Crystal record: Cu4ZrSnO6 (Cm)

This crystal was modelled from Cu2SnS3 (Imm2) by replacing 50% of the Sn by Zr in an ordered pattern, then replacing S by O.

VASP relaxed the cell in r2SCAN, with PBE PAW potentials (O, Cu, Zr_sv, Sn_d), a 520 eV cutoff, Gaussian smearing of 0.1 eV. That geometry also served for G0W0@r2SCAN (VASP). A copy was also relaxed with PBEsol (GPAW).

Computing times, on virtual CPUs of a shared Intel Xeon server
Method | k-points | One run
r2SCAN (VASP) | 5×6×6 | not given
r2SCAN (GPAW) | 5×6×6 | 16 min on 8 CPUs
PBEsol (GPAW) | 5×6×6 | 3.5 min on 8 CPUs
HSE06 (VASP) | 3×3×3 | not given
G0W0@r2SCAN (VASP) | 3×3×3 | not given
evGW0@r2SCAN (VASP) | 2×3×3 | not given
One run is the wall time to compute the 12-atom cell from scratch, at fixed geometry with those k-points, plus any analysis of its bands, orbitals and charges, which differs between methods.

The G0W0@r2SCAN gap is rough, as its basis and k-mesh aren't fully converged.

Method | Band gap (eV) | Formation energy (eV/atom) | Volume per atom (Å³)
r2SCAN | 0.19 | −1.333 | 12.67
G0W0@r2SCAN | 0.62 | n/a | n/a
PBEsol | 0.07 | −1.192 | 12.47

The self-consistent evGW0@r2SCAN in the program VASP gives a band gap of 0.69 eV. The hybrid HSE06 in the program VASP disagrees on the band gap, giving 0.98 eV.

At 0 K, the machine-learned potential MACE-MPA-0 finds no imaginary vibration at the zone centre.

The crystal is monoclinic (Cm). Its primitive cell in POSCAR format:
Cu4ZrSnO6
1.0
3.4184 0 -4.5078
3.5495 0 4.6004
1.7747 -4.7924 2.3002
O Cu Zr Sn
6 4 1 1
Direct
0.1253 0.3444 0
0.6083 0.7926 0
0.1463 0.7206 0.3282
0.6382 0.1854 0.3648
0.1463 0.0488 0.6718
0.6382 0.5502 0.6352
0.5232 0.1653 0.7174
0.9933 0.7224 0.6485
0.9933 0.3709 0.3515
0.5232 0.8826 0.2826
0.9814 0.9737 0
0.4935 0.4324 0

Zr has 4 O at 1.97 to 2.10 Å; Cu has 4 O at 1.93 to 2.29 Å; Sn has 4 O at 2.01 to 2.02 Å.